Crystal record: CsRbAgSbCl6 (F-43m)

CsRbAgSbCl6 was built from Cs2AgSbCl6 (Fm-3m) by replacing 50% of the Cs by Rb in an ordered pattern.

How was it computed?
The geometry is from PBEsol (VASP, 450 eV cutoff) under symmetry constraints. Single-point runs followed with the hybrid HSE06@PBE (GPAW). Values from the machine-learned potential PET-OMAD-S+D3(BJ) follow a separate relaxation.

Computing times, on virtual CPUs of a shared Intel Xeon server
Method | k-points | One run
PBEsol (VASP) | 4×4×4 | not given
r2SCAN (VASP) | 4×4×4 | not given
HSE06@PBE (GPAW) | 2×2×2 | 81 s on 2 CPUs
PET-OMAD-S+D3(BJ) | n/a | under 1 s on 1 CPU
One run is the wall time to compute the 10-atom cell from scratch, at fixed geometry with those k-points, plus any analysis of its bands, orbitals and charges, which differs between methods.

Spin-orbit coupling is left out of the properties listed below, though the crystal holds Sb.

Where are the atoms?
The crystal is cubic (F-43m). Its primitive cell in extended XYZ format, in Å:
10
Lattice="-3.7251 -5.2681 3.7251 3.7251 -5.2681 3.7251 0 0 7.4502" pbc="T T T"
Cl -1.863 -5.268 5.588
Cl 0 -2.634 7.45
Cl 1.863 -5.268 9.313
Cl 1.863 -5.268 5.588
Cl -1.863 -5.268 9.313
Cl 0 -7.902 7.45
Ag 0 -5.268 7.45
Sb 0 0 0
Rb 0 -7.902 11.175
Cs 0 -2.634 3.725

What is known of its stability?
At 0 K, PBEsol finds it unstable, with imaginary vibration at the zone centre (down to 35i cm⁻¹).

What does the calculation predict?
Property | Method and value
Band gap (eV) | PBEsol gives 1.11, HSE06@PBE gives 2.16
Formation energy (eV/atom) | PBEsol gives −1.318, PET-OMAD-S+D3(BJ) gives −1.387
Volume per atom (Å³) | PBEsol gives 29.24, PET-OMAD-S+D3(BJ) gives 28.21
Bulk modulus (GPa) | PBEsol gives 31, PET-OMAD-S+D3(BJ) gives 33
Harmonic-mean electron mass (m_e) | PBEsol gives 0.349

In PBEsol the gap is indirect; the valence edge is mainly Cl p and Ag d; the conduction edge is mainly Sb p and Ag s.